Relaxed structures: Zr2PtNiSi4

Biaxial strain was applied to Zr2PtNiSi4 in the (001) plane. Positive strain is tensile. Indices refer to the conventional cell of the ordered crystal (Cmc21). The atoms and the rest of the lattice relaxed, so that the only stress is the imposed one.

Zr2PtNiSi4 (Cmc21), relaxed in r2SCAN (VASP):
{"group": "Cmc2_1", "cell": {"a": 6.05, "b": 13.776, "c": 6.057}, "sites": [["Ni", "4a", 0, 0.0324, 0.508], ["Pt", "4a", 0, 0.4665, 0.0062], ["Si", "4a", 0, 0.1249, 0.1761], ["Si", "4a", 0, 0.3707, 0.6681], ["Si", "8b", 0.2295, 0.0828, 0.8262], ["Zr", "8b", 0.2495, 0.222, 0.499]]}

Zr2PtNiSi4 (Cmc21), relaxed in PBEsol (VASP):
{"group": "Cmc2_1", "cell": {"a": 5.943, "b": 13.739, "c": 6.06}, "sites": [["Ni", "4a", 0, 0.0333, 0.5085], ["Pt", "4a", 0, 0.4654, 0.008], ["Si", "4a", 0, 0.124, 0.178], ["Si", "4a", 0, 0.371, 0.6692], ["Si", "8b", 0.2314, 0.0835, 0.8242], ["Zr", "8b", 0.2494, 0.2226, 0.4983]]}

Zr2PtNiSi4 (Cmc21), +0.75% biaxial strain in the (001) plane, relaxed in r2SCAN (VASP):
{"group": "Cmc2_1", "cell": {"a": 6.096, "b": 13.88, "c": 6.016}, "sites": [["Ni", "4a", 0, 0.0319, 0.4922], ["Pt", "4a", 0, 0.4667, 0.9943], ["Si", "4a", 0, 0.125, 0.8239], ["Si", "4a", 0, 0.3706, 0.3326], ["Si", "8b", 0.2298, 0.0825, 0.1736], ["Zr", "8b", 0.2496, 0.2223, 0.5006]]}

Zr2PtNiSi4 (Cmc21), +0.75% biaxial strain in the (001) plane, relaxed in PBEsol (VASP):
{"group": "Cmc2_1", "cell": {"a": 5.988, "b": 13.842, "c": 6.019}, "sites": [["Ni", "4a", 0, 0.4671, 0.4915], ["Pt", "4a", 0, 0.0345, 0.9924], ["Si", "4a", 0, 0.129, 0.3315], ["Si", "4a", 0, 0.3758, 0.822], ["Si", "8b", 0.2315, 0.4168, 0.1756], ["Zr", "8b", 0.2495, 0.2771, 0.5013]]}

Zr2PtNiSi4 (Cmc21), +1.5% biaxial strain in the (001) plane, relaxed in r2SCAN (VASP):
{"group": "Cmc2_1", "cell": {"a": 6.141, "b": 13.983, "c": 5.977}, "sites": [["Ni", "4a", 0, 0.0314, 0.4924], ["Pt", "4a", 0, 0.4669, 0.9948], ["Si", "4a", 0, 0.1252, 0.8239], ["Si", "4a", 0, 0.3706, 0.3332], ["Si", "8b", 0.2303, 0.0822, 0.1735], ["Zr", "8b", 0.2498, 0.2227, 0.5001]]}

Zr2PtNiSi4 (Cmc21), +1.5% biaxial strain in the (001) plane, relaxed in PBEsol (VASP):
{"group": "Cmc2_1", "cell": {"a": 6.033, "b": 13.945, "c": 5.978}, "sites": [["Ni", "4a", 0, 0.0325, 0.4916], ["Pt", "4a", 0, 0.4657, 0.9927], ["Si", "4a", 0, 0.1244, 0.822], ["Si", "4a", 0, 0.3709, 0.332], ["Si", "8b", 0.2316, 0.0829, 0.1755], ["Zr", "8b", 0.2495, 0.2232, 0.5009]]}

Zr2PtNiSi4 (Cmc21), +2.25% biaxial strain in the (001) plane, relaxed in r2SCAN (VASP):
{"group": "Cmc2_1", "cell": {"a": 6.187, "b": 14.086, "c": 5.939}, "sites": [["Ni", "4a", 0, 0.0307, 0.4927], ["Pt", "4a", 0, 0.4671, 0.9952], ["Si", "4a", 0, 0.1253, 0.8238], ["Si", "4a", 0, 0.3704, 0.3336], ["Si", "8b", 0.2309, 0.0819, 0.1735], ["Zr", "8b", 0.2499, 0.2231, 0.4996]]}

Zr2PtNiSi4 (Cmc21), +2.25% biaxial strain in the (001) plane, relaxed in PBEsol (VASP):
{"group": "Cmc2_1", "cell": {"a": 6.077, "b": 14.048, "c": 5.939}, "sites": [["Ni", "4a", 0, 0.0319, 0.4918], ["Pt", "4a", 0, 0.4659, 0.9931], ["Si", "4a", 0, 0.1246, 0.8219], ["Si", "4a", 0, 0.3708, 0.3325], ["Si", "8b", 0.2319, 0.0826, 0.1756], ["Zr", "8b", 0.2497, 0.2235, 0.5004]]}

Zr2PtNiSi4 (Cmc21), +2.25% biaxial strain in the (001) plane, other dimensions held, relaxed in r2SCAN (VASP):
{"group": "Cmc2_1", "cell": {"a": 6.187, "b": 14.086, "c": 6.057}, "sites": [["Ni", "4a", 0, 0.0304, 0.4939], ["Pt", "4a", 0, 0.4677, 0.9956], ["Si", "4a", 0, 0.1256, 0.8236], ["Si", "4a", 0, 0.3707, 0.3308], ["Si", "8b", 0.2308, 0.0818, 0.1742], ["Zr", "8b", 0.2497, 0.2223, 0.4995]]}

Zr2PtNiSi4 (Cmc21), +2.25% biaxial strain in the (001) plane, other dimensions held, relaxed in PBEsol (VASP):
{"group": "Cmc2_1", "cell": {"a": 6.077, "b": 14.048, "c": 6.06}, "sites": [["Ni", "4a", 0, 0.0317, 0.4929], ["Pt", "4a", 0, 0.4663, 0.9931], ["Si", "4a", 0, 0.1247, 0.8216], ["Si", "4a", 0, 0.3711, 0.3299], ["Si", "8b", 0.2322, 0.0824, 0.1766], ["Zr", "8b", 0.2495, 0.2228, 0.5003]]}
